Computed properties of TiVO4 (Pmma)

The starting structure is that of TiO2 (I4_1/amd), with 1/2 of the Ti replaced by V in one ordered arrangement.

Method
The geometry is from r2SCAN (our DFT code, 500 eV cutoff) under symmetry constraints. Values from PBEsol (our DFT code) and the machine-learned potential SevenNet-0 follow a separate relaxation.

Computing times, on virtual CPUs of a shared AMD EPYC server
Method | k-points | One run
r2SCAN (our DFT code) | 9×9×4 | 80 s on 2 CPUs
r2SCAN (VASP) | 9×9×4 | not given
PBEsol (our DFT code) | 9×9×4 | 76 s on 1 CPU
r2SCAN+D3(BJ)-ATM (our DFT code) | 9×9×4 | 89 s on 1 CPU
HSE06 (our DFT code) | 9×9×4 | 62 s on 12 CPUs
HISS (our DFT code) | 5×5×2 | 71 s on 2 CPUs
SevenNet-0 | n/a | under 1 s on 1 CPU
PBEsol+DMFT (w2dynamics) | 10×10×4 | not given
One run is the wall time to compute the 12-atom cell from scratch, at fixed geometry with those k-points, plus any analysis of its bands, orbitals and charges, which differs between methods. DMFT's k-points and times are for primitive cells, which can have fewer atoms, and one run covers its bands and all the iterations of its loop.

r2SCAN tends to overstate a metal's moments. r2SCAN often misses the gap of magnetic compounds like this one. The density of states is a broadened average over interpolated bands, and can be 20% or more from the value at the Fermi level itself. The spins were started parallel, and another order may lie lower. A review of the runs doubts the density of states from r2SCAN (our DFT code) and r2SCAN+D3(BJ)-ATM (our DFT code), as the average over energy may be far from the value at the Fermi level itself, and can even change the other way.

Structure
data_TiVO4
_symmetry_space_group_name_H-M 'Pmma'
_symmetry_Int_Tables_number 51
_cell_length_a 3.818
_cell_length_b 3.649
_cell_length_c 9.626
_cell_angle_alpha 90
_cell_angle_beta 90
_cell_angle_gamma 90
loop_
_atom_site_label
_atom_site_fract_x
_atom_site_fract_y
_atom_site_fract_z
O1 0.25 0 0.34
O2 0.75 0 0.0805
O3 0.25 0.5 0.171
O4 0.25 0.5 0.5768
Ti1 0.25 0 0.1213
V1 0.25 0.5 0.3833

Stability
At 0 K, PBEsol finds it unstable, with imaginary vibration at the zone centre (down to 118i cm⁻¹).

Properties
Property | r2SCAN | PBEsol | SevenNet-0
Formation energy (eV/atom) | −2.950 | −2.749 | n/a
Spin moment per atom (μB) | 0.17 | 0.16 | n/a
Volume per atom (Å³) | 11.18 | 10.94 | 11.63
Density of states within 0.4 eV of E_F (states/eV per atom) | 0.23 | 0.41 | n/a
Highest phonon at Γ (cm⁻¹) | n/a | 625 | 571

It has no band gap in r2SCAN, and the states at the Fermi level are mainly V d. Dynamical mean-field theory (PBEsol+DMFT in w2dynamics; U = 5.8 eV and J = 0.64 eV on V d; a static U of 8 eV on O p) describes the paramagnet at 600 K. Such results depend on U and J, and some true Mott insulators stay metals. The paramagnet is a metal whose quasiparticles are damped, so its mass enhancement is rough. It has a mass enhancement of 4.7 and unscreened d moments of up to 0.9 μB.

Experiment
A sample of this composition has been made, with a cell that fits P42/mnm (quoted by Hiroi, 2015).